Computed properties of Mg3ZnPt6Si2 (R3m)

This crystal was modelled from Mg2Pt3Si (R-3m) by replacing 25% of the Mg by Zn in an ordered pattern.

Method
PBEsol: plane-wave DFT (our DFT code), gave the structure
HSE06: hybrid DFT (VASP), at the PBEsol geometry
PET-OMAD-S: machine-learned potential, relaxed for itself

Computing times, on virtual CPUs of a shared AMD EPYC server
Method | k-points | One run
PBEsol (our DFT code) | 7×7×7 | 86 s on 1 CPU
r2SCAN (our DFT code) | 7×7×7 | 78 s on 1 CPU
HSE06 (VASP) | 6×6×6 | not given
PET-OMAD-S | n/a | under 1 s on 1 CPU
One run is the wall time to compute the 12-atom cell from scratch, at fixed geometry with those k-points, plus any analysis of its bands, orbitals and charges, which differs between methods. HSE06 (VASP) takes its exact exchange from every second k-point along each axis.

A machine-learned potential finds that this structure, once disturbed, distorts and gains at least 13 meV per atom. HSE06 tends to make a metal's bands too wide and its moments too large, so a GGA is often nearer to measurement. The density of states is a broadened average over interpolated bands, and can be 20% or more from the value at the Fermi level itself.

Structure
The crystal is trigonal, R3m (No. 160, hexagonal axes), with a = 5.400 Å, c = 22.409 Å. Its sites are Zn 3a (0, 0, 0.1850); Mg 3a (0, 0, 0.6876), 3a (0, 0, 0.3093), 3a (0, 0, 0.8139); Si 3a (0, 0, 0.0006), 3a (0, 0, 0.5004); Pt 9b (0.1666, 0.3332, 0.0842), 9b (0.0002, 0.5001, 0.2502).

Properties
Property | Method and value
Formation energy (eV/atom) | PBEsol gives −0.742, PET-OMAD-S gives −0.737
Volume per atom (Å³) | PBEsol gives 15.72, PET-OMAD-S gives 15.71
Bulk modulus (GPa) | PBEsol gives 170, PET-OMAD-S gives 162
Density of states within 0.4 eV of E_F (states/eV per atom) | PBEsol gives 0.26, HSE06 gives 0.19
Shear modulus (GPa) | PBEsol gives 43, PET-OMAD-S gives 34

It has no band gap in PBEsol. It has none in HSE06 either. In VASP, PBEsol gives a shear modulus of 53 GPa.

Stability
At 0 K, PBEsol finds it unstable, with imaginary vibration at the zone centre (down to 66i cm⁻¹).